Relaxed structures: CuZn

In CuZn, every Cu atom was replaced by La or Au. Each began in the structure of CuZn, and the atoms and the lattice relaxed within its symmetry.

CuZn (Pm-3m), relaxed in PBEsol (Quantum ESPRESSO):
{"group": "Pm-3m", "cell": {"a": 2.906}, "sites": [["Cu", "1a", 0, 0, 0], ["Zn", "1b", 0.5, 0.5, 0.5]]}

CuZn (Pm-3m), relaxed in LDA (GPAW):
{"group": "Pm-3m", "cell": {"a": 2.871}, "sites": [["Cu", "1a", 0, 0, 0], ["Zn", "1b", 0.5, 0.5, 0.5]]}

CuZn (Pm-3m), relaxed in revTPSS (VASP):
{"group": "Pm-3m", "cell": {"a": 2.888}, "sites": [["Cu", "1a", 0, 0, 0], ["Zn", "1b", 0.5, 0.5, 0.5]]}

LaZn (Pm-3m), relaxed in revTPSS (VASP):
{"group": "Pm-3m", "cell": {"a": 3.68}, "sites": [["La", "1a", 0, 0, 0], ["Zn", "1b", 0.5, 0.5, 0.5]]}

LaZn (Pm-3m), relaxed in WC (SIESTA):
{"group": "Pm-3m", "cell": {"a": 3.685}, "sites": [["La", "1a", 0, 0, 0], ["Zn", "1b", 0.5, 0.5, 0.5]]}

AuZn (Pm-3m), relaxed in LDA (GPAW):
{"group": "Pm-3m", "cell": {"a": 3.101}, "sites": [["Au", "1a", 0, 0, 0], ["Zn", "1b", 0.5, 0.5, 0.5]]}

AuZn (Pm-3m), relaxed in revTPSS (VASP):
{"group": "Pm-3m", "cell": {"a": 3.115}, "sites": [["Au", "1a", 0, 0, 0], ["Zn", "1b", 0.5, 0.5, 0.5]]}

AuZn (Pm-3m), held on the lattice of CuZn, relaxed in LDA (GPAW):
{"group": "Pm-3m", "cell": {"a": 2.871}, "sites": [["Au", "1a", 0, 0, 0], ["Zn", "1b", 0.5, 0.5, 0.5]]}

AuZn (Pm-3m), held on the lattice of CuZn, relaxed in revTPSS (VASP):
{"group": "Pm-3m", "cell": {"a": 2.888}, "sites": [["Au", "1a", 0, 0, 0], ["Zn", "1b", 0.5, 0.5, 0.5]]}
